Relaxed structures: Cd3Hg3S5Te

One point defect at a time was put into Cd3Hg3S5Te: Cd-on-Hg antisite (site 1 of 3); Hg vacancy (site 3 of 3); Cd interstitial. The perfect cell has 36 atoms. Its lattice was held, and the atoms relaxed.

Cd3Hg3S5Te (P3m1), relaxed in r2SCAN:
{"group": "P3m1", "cell": {"a": 4.251, "c": 20.849}, "sites": [["Cd", "1b", "1/3", "2/3", 0.6765], ["Cd", "1c", "2/3", "1/3", 0.3179], ["Cd", "1c", "2/3", "1/3", 0.8358], ["Hg", "1a", 0, 0, 0.5151], ["Hg", "1a", 0, 0, 0.996], ["Hg", "1b", "1/3", "2/3", 0.1578], ["S", "1a", 0, 0, 0.8724], ["S", "1b", "1/3", "2/3", 0.035], ["S", "1b", "1/3", "2/3", 0.554], ["S", "1c", "2/3", "1/3", 0.1974], ["S", "1c", "2/3", "1/3", 0.7132], ["Te", "1a", 0, 0, 0.379]]}

Cd3Hg3S5Te (P3m1), relaxed in PBEsol:
{"group": "P3m1", "cell": {"a": 4.209, "c": 20.676}, "sites": [["Cd", "1b", "1/3", "2/3", 0.6764], ["Cd", "1c", "2/3", "1/3", 0.3177], ["Cd", "1c", "2/3", "1/3", 0.8356], ["Hg", "1a", 0, 0, 0.5151], ["Hg", "1a", 0, 0, 0.996], ["Hg", "1b", "1/3", "2/3", 0.158], ["S", "1a", 0, 0, 0.8725], ["S", "1b", "1/3", "2/3", 0.0352], ["S", "1b", "1/3", "2/3", 0.5538], ["S", "1c", "2/3", "1/3", 0.1974], ["S", "1c", "2/3", "1/3", 0.7131], ["Te", "1a", 0, 0, 0.3792]]}

A neutral Cd-on-Hg antisite (site 1 of 3) in Cd3Hg3S5Te (P3m1), 36-atom cell, relaxed in r2SCAN:
{"group": "P31m", "cell": {"a": 7.363, "c": 20.849}, "sites": [["Cd", "1a", 0, 0, 0.0039], ["Cd", "3c", 0, 0.3325, 0.1641], ["Cd", "3c", 0, 0.3334, 0.6822], ["Cd", "3c", 0, 0.6665, 0.3234], ["Hg", "1a", 0, 0, 0.4849], ["Hg", "2b", "1/3", "2/3", 0.004], ["Hg", "2b", "1/3", "2/3", 0.4849], ["Hg", "3c", 0, 0.6663, 0.8424], ["S", "1a", 0, 0, 0.1262], ["S", "2b", "1/3", "2/3", 0.1277], ["S", "3c", 0, 0.3331, 0.2866], ["S", "3c", 0, 0.3335, 0.8027], ["S", "3c", 0, 0.6666, 0.446], ["S", "3c", 0, 0.6687, 0.9654], ["Te", "1a", 0, 0, 0.6211], ["Te", "2b", "1/3", "2/3", 0.6211]]}

A neutral Cd-on-Hg antisite (site 1 of 3) in Cd3Hg3S5Te (P3m1), 36-atom cell, relaxed in PBEsol:
{"group": "P31m", "cell": {"a": 7.29, "c": 20.676}, "sites": [["Cd", "1a", 0, 0, 0.0039], ["Cd", "3c", 0, 0.3325, 0.1642], ["Cd", "3c", 0, 0.3334, 0.6824], ["Cd", "3c", 0, 0.6665, 0.3235], ["Hg", "1a", 0, 0, 0.4849], ["Hg", "2b", "1/3", "2/3", 0.0041], ["Hg", "2b", "1/3", "2/3", 0.4849], ["Hg", "3c", 0, 0.6667, 0.8423], ["S", "1a", 0, 0, 0.1262], ["S", "2b", "1/3", "2/3", 0.1276], ["S", "3c", 0, 0.3332, 0.2867], ["S", "3c", 0, 0.3336, 0.8028], ["S", "3c", 0, 0.6667, 0.4461], ["S", "3c", 0, 0.6684, 0.9652], ["Te", "1a", 0, 0, 0.6209], ["Te", "2b", "1/3", "2/3", 0.6209]]}

A neutral Hg vacancy (site 3 of 3) in Cd3Hg3S5Te (P3m1), 36-atom cell, relaxed in r2SCAN:
{"group": "P31m", "cell": {"a": 7.363, "c": 20.849}, "sites": [["Cd", "1a", 0, 0, 0.322], ["Cd", "2b", "1/3", "2/3", 0.3221], ["Cd", "3c", 0, 0.6653, 0.6918], ["Cd", "3c", 0, 0.6666, 0.1609], ["Hg", "2b", "1/3", "2/3", 0.8372], ["Hg", "3c", 0, 0.3189, 0.9979], ["Hg", "3c", 0, 0.3334, 0.4864], ["S", "1a", 0, 0, 0.4465], ["S", "1a", 0, 0, 0.9554], ["S", "2b", "1/3", "2/3", 0.4465], ["S", "2b", "1/3", "2/3", 0.9653], ["S", "3c", 0, 0.3332, 0.1252], ["S", "3c", 0, 0.6666, 0.2858], ["S", "3c", 0, 0.6736, 0.8088], ["Te", "3c", 0, 0.3321, 0.6239]]}

A neutral Hg vacancy (site 3 of 3) in Cd3Hg3S5Te (P3m1), 36-atom cell, relaxed in PBEsol:
{"group": "P31m", "cell": {"a": 7.29, "c": 20.676}, "sites": [["Cd", "1a", 0, 0, 0.3224], ["Cd", "2b", "1/3", "2/3", 0.3224], ["Cd", "3c", 0, 0.6647, 0.6922], ["Cd", "3c", 0, 0.6666, 0.161], ["Hg", "2b", "1/3", "2/3", 0.8365], ["Hg", "3c", 0, 0.3195, 0.9978], ["Hg", "3c", 0, 0.3334, 0.4868], ["S", "1a", 0, 0, 0.4467], ["S", "1a", 0, 0, 0.9544], ["S", "2b", "1/3", "2/3", 0.4467], ["S", "2b", "1/3", "2/3", 0.9646], ["S", "3c", 0, 0.3331, 0.1247], ["S", "3c", 0, 0.6666, 0.2857], ["S", "3c", 0, 0.6763, 0.8094], ["Te", "3c", 0, 0.3318, 0.624]]}

A neutral Cd interstitial in Cd3Hg3S5Te (P3m1), 36-atom cell, relaxed in r2SCAN:
37
Lattice="6.3762 3.6813 0 6.3762 -3.6813 0 0 0 -20.8492" pbc="T T T"
Hg 6.496 -3.55 -20.767
Hg 4.418 0.013 -20.759
Hg 8.554 0.104 -20.728
S 6.428 -3.587 -18.23
S 4.336 -0.003 -18.224
S 8.524 0.054 -18.179
Cd 4.312 2.471 -17.566
Cd 2.158 -1.146 -17.452
Cd 6.434 -1.186 -17.27
S 4.39 2.443 -15.07
S 2.138 -1.01 -14.944
S 6.361 -1.198 -14.705
Cd 10.498 1.208 -14.268
Cd 6.514 1.332 -14.083
Cd 8.661 -2.188 -13.918
S 9.247 0.068 -12.3
S 2.597 0.237 -11.609
S 5.95 1.712 -11.561
Hg 11.732 0.43 -11.154
Hg 5.263 -0.629 -10.96
Cd 8.28 1.703 -10.658
Hg 8.849 -1.741 -9.97
Te 8.684 0.229 -8.157
Te 0.236 0.086 -7.969
Te 4.425 0.086 -7.885
Cd 6.58 -1.13 -6.687
Cd 10.867 -1.086 -6.689
Cd 2.301 -0.764 -6.39
S 6.566 -1.109 -4.158
S 10.726 -1.102 -4.172
S 2.264 -1.144 -3.97
Hg 4.483 -2.348 -3.308
Hg 6.422 1.328 -3.301
Hg 8.647 -2.322 -3.202
S 4.34 -2.407 -0.764
S 6.466 1.333 -0.753
S 8.647 -2.365 -0.689

A neutral Cd interstitial in Cd3Hg3S5Te (P3m1), 36-atom cell, relaxed in PBEsol:
37
Lattice="6.3135 3.6451 0 6.3135 -3.6451 0 0 0 -20.6757" pbc="T T T"
Hg 6.436 -3.531 -20.597
Hg 4.354 0.035 -20.593
Hg 8.486 0.106 -20.561
S 6.378 -3.554 -18.073
S 4.297 0.002 -18.069
S 8.45 0.056 -18.027
Cd 4.278 2.452 -17.411
Cd 2.149 -1.139 -17.287
Cd 6.376 -1.171 -17.135
S 4.347 2.422 -14.928
S 2.13 -1.017 -14.789
S 6.313 -1.185 -14.582
Cd 10.426 1.197 -14.121
Cd 6.443 1.312 -13.956
Cd 8.573 -2.183 -13.814
S 9.192 0.029 -12.173
S 2.556 0.235 -11.51
S 5.908 1.683 -11.457
Hg 11.64 0.423 -11.034
Hg 5.147 -0.608 -10.82
Cd 8.218 1.667 -10.567
Hg 8.756 -1.701 -9.88
Te 8.574 0.261 -8.058
Te 0.245 0.081 -7.974
Te 4.362 0.097 -7.856
Cd 10.758 -1.051 -6.651
Cd 6.487 -1.142 -6.641
Cd 2.264 -0.759 -6.335
S 10.625 -1.091 -4.159
S 6.486 -1.101 -4.143
S 2.238 -1.128 -3.939
Hg 4.422 -2.336 -3.276
Hg 6.357 1.309 -3.282
Hg 8.553 -2.289 -3.205
S 4.307 -2.374 -0.755
S 6.407 1.315 -0.755
S 8.557 -2.335 -0.704
